Relaxed structures: YbRu2Ge2

One point defect at a time was put into YbRu2Ge2: Ge vacancy; Ge-on-Ru antisite; Yb vacancy. The perfect cell has 25 atoms. Its lattice was held, and the atoms relaxed.

YbRu2Ge2 (I4/mmm), relaxed in r2SCAN:
{"group": "I4/mmm", "cell": {"a": 4.232, "c": 9.885}, "sites": [["Ge", "4e", 0, 0, 0.3687], ["Ru", "4d", 0, 0.5, 0.25], ["Yb", "2a", 0, 0, 0]]}

A neutral Ge vacancy in YbRu2Ge2 (I4/mmm), 25-atom cell, relaxed in r2SCAN:
{"group": "I4", "cell": {"a": 9.464, "c": 9.885}, "sites": [["Ge", "2a", 0, 0, 0.582], ["Ge", "8c", 0.0998, 0.7002, 0.0708], ["Ge", "8c", 0.1094, 0.6982, 0.3364], ["Ru", "4b", 0, 0.5, 0.45], ["Ru", "8c", 0.0856, 0.1711, 0.9383], ["Ru", "8c", 0.0958, 0.2002, 0.4539], ["Yb", "2a", 0, 0, 0.2057], ["Yb", "8c", 0.1066, 0.6955, 0.6965]]}

A neutral Ge vacancy in YbRu2Ge2 (I4/mmm), 25-atom cell, relaxed in PBEsol:
{"group": "I4", "cell": {"a": 9.359, "c": 9.911}, "sites": [["Ge", "2a", 0, 0, 0.5913], ["Ge", "8c", 0.1001, 0.7009, 0.0719], ["Ge", "8c", 0.1091, 0.699, 0.3342], ["Ru", "4b", 0, 0.5, 0.4497], ["Ru", "8c", 0.0856, 0.1717, 0.9365], ["Ru", "8c", 0.0952, 0.1988, 0.4551], ["Yb", "2a", 0, 0, 0.204], ["Yb", "8c", 0.1065, 0.6944, 0.6965]]}

A neutral Ge-on-Ru antisite in YbRu2Ge2 (I4/mmm), 25-atom cell, relaxed in r2SCAN:
{"group": "I-4", "cell": {"a": 9.464, "c": 9.885}, "sites": [["Ge", "2d", 0, 0.5, 0.75], ["Ge", "4e", 0, 0, 0.3703], ["Ge", "8g", 0.1028, 0.7004, 0.1346], ["Ge", "8g", 0.1067, 0.7147, 0.8823], ["Ru", "2c", 0, 0.5, 0.25], ["Ru", "8g", 0.0969, 0.1979, 0.2506], ["Ru", "8g", 0.0971, 0.209, 0.7495], ["Yb", "2a", 0, 0, 0], ["Yb", "8g", 0.0985, 0.7011, 0.4981]]}

A neutral Ge-on-Ru antisite in YbRu2Ge2 (I4/mmm), 25-atom cell, relaxed in PBEsol:
{"group": "I-4", "cell": {"a": 9.359, "c": 9.911}, "sites": [["Ge", "2d", 0, 0.5, 0.75], ["Ge", "4e", 0, 0, 0.3721], ["Ge", "8g", 0.1032, 0.7007, 0.1333], ["Ge", "8g", 0.1065, 0.7143, 0.8841], ["Ru", "2c", 0, 0.5, 0.25], ["Ru", "8g", 0.0968, 0.2096, 0.7494], ["Ru", "8g", 0.097, 0.1976, 0.2502], ["Yb", "2a", 0, 0, 0], ["Yb", "8g", 0.0983, 0.7008, 0.4976]]}

A neutral Yb vacancy in YbRu2Ge2 (I4/mmm), 25-atom cell, relaxed in r2SCAN:
{"group": "I4/m", "cell": {"a": 9.464, "c": 9.885}, "sites": [["Ge", "4e", 0, 0, 0.3695], ["Ge", "16i", 0.0993, 0.7022, 0.1312], ["Ru", "4d", 0, 0.5, 0.25], ["Ru", "16i", 0.0998, 0.2003, 0.253], ["Yb", "8h", 0.1005, 0.7003, 0.5]]}

A neutral Yb vacancy in YbRu2Ge2 (I4/mmm), 25-atom cell, relaxed in PBEsol:
{"group": "I4/m", "cell": {"a": 9.359, "c": 9.911}, "sites": [["Ge", "4e", 0, 0, 0.3724], ["Ge", "16i", 0.0984, 0.7032, 0.1286], ["Ru", "4d", 0, 0.5, 0.25], ["Ru", "16i", 0.1003, 0.2005, 0.254], ["Yb", "8h", 0.0997, 0.7001, 0.5]]}
